Relaxed structures: Ge2SbGaTe4Se

In Ge2SbGaTe4Se, one Sb atom in 4 was replaced by Si, Sn or Bi. All runs used one cell of 36 atoms, in which the atoms and the lattice relaxed.

Si substituting for Sb in Ge2SbGaTe4Se (P3m1), 1 in 4, relaxed in rVV10:
{"group": "P3m1", "cell": {"a": 8.393, "c": 16.852}, "sites": [["Ga", "1a", 0, 0, 0.3134], ["Ga", "3d", 0.0114, 0.5057, 0.3225], ["Ge", "1b", "1/3", "2/3", 0.0934], ["Ge", "1c", "2/3", "1/3", 0.8949], ["Ge", "3d", 0.1642, 0.3285, 0.912], ["Ge", "3d", 0.3413, 0.1707, 0.1016], ["Sb", "3d", 0, 0.5, 0.6815], ["Se", "1a", 0, 0, 0.002], ["Se", "3d", 0.0054, 0.5027, 0.006], ["Si", "1a", 0, 0, 0.6679], ["Te", "1b", "1/3", "2/3", 0.411], ["Te", "1b", "1/3", "2/3", 0.8062], ["Te", "1c", "2/3", "1/3", 0.2001], ["Te", "1c", "2/3", "1/3", 0.5752], ["Te", "3d", 0.1578, 0.3155, 0.5787], ["Te", "3d", 0.1669, 0.3337, 0.2056], ["Te", "3d", 0.3265, 0.1632, 0.8038], ["Te", "3d", 0.3338, 0.1669, 0.4002]]}

Sn substituting for Sb in Ge2SbGaTe4Se (P3m1), 1 in 4, relaxed in rVV10:
{"group": "P3m1", "cell": {"a": 8.438, "c": 16.825}, "sites": [["Ga", "1a", 0, 0, 0.3182], ["Ga", "3d", 0.001, 0.5005, 0.3184], ["Ge", "1b", "1/3", "2/3", 0.0988], ["Ge", "1c", "2/3", "1/3", 0.909], ["Ge", "3d", 0.1654, 0.3309, 0.91], ["Ge", "3d", 0.335, 0.1675, 0.0999], ["Sb", "3d", 0.0025, 0.5013, 0.6775], ["Se", "1a", 0, 0, 0.0048], ["Se", "3d", 0.0025, 0.5012, 0.0074], ["Sn", "1a", 0, 0, 0.6817], ["Te", "1b", "1/3", "2/3", 0.4011], ["Te", "1b", "1/3", "2/3", 0.8066], ["Te", "1c", "2/3", "1/3", 0.2028], ["Te", "1c", "2/3", "1/3", 0.5731], ["Te", "3d", 0.1659, 0.3319, 0.2043], ["Te", "3d", 0.1669, 0.3339, 0.5738], ["Te", "3d", 0.334, 0.167, 0.4014], ["Te", "3d", 0.3354, 0.1677, 0.8086]]}

Bi substituting for Sb in Ge2SbGaTe4Se (P3m1), 1 in 4, relaxed in rVV10:
{"group": "P3m1", "cell": {"a": 8.453, "c": 16.914}, "sites": [["Bi", "1a", 0, 0, 0.6866], ["Ga", "1a", 0, 0, 0.3223], ["Ga", "3d", 0.504, 0.0081, 0.3182], ["Ge", "1b", "1/3", "2/3", 0.104], ["Ge", "1c", "2/3", "1/3", 0.9207], ["Ge", "3d", 0.1686, 0.3371, 0.909], ["Ge", "3d", 0.3248, 0.1624, 0.0991], ["Sb", "3d", 0.0004, 0.5002, 0.6783], ["Se", "1a", 0, 0, 0.0055], ["Se", "3d", 0.5005, 0.001, 0.0038], ["Te", "1b", "1/3", "2/3", 0.3945], ["Te", "1b", "1/3", "2/3", 0.8061], ["Te", "1c", "2/3", "1/3", 0.2049], ["Te", "1c", "2/3", "1/3", 0.5734], ["Te", "3d", 0.1657, 0.3314, 0.201], ["Te", "3d", 0.169, 0.338, 0.5738], ["Te", "3d", 0.3326, 0.1663, 0.4027], ["Te", "3d", 0.3373, 0.1687, 0.8081]]}
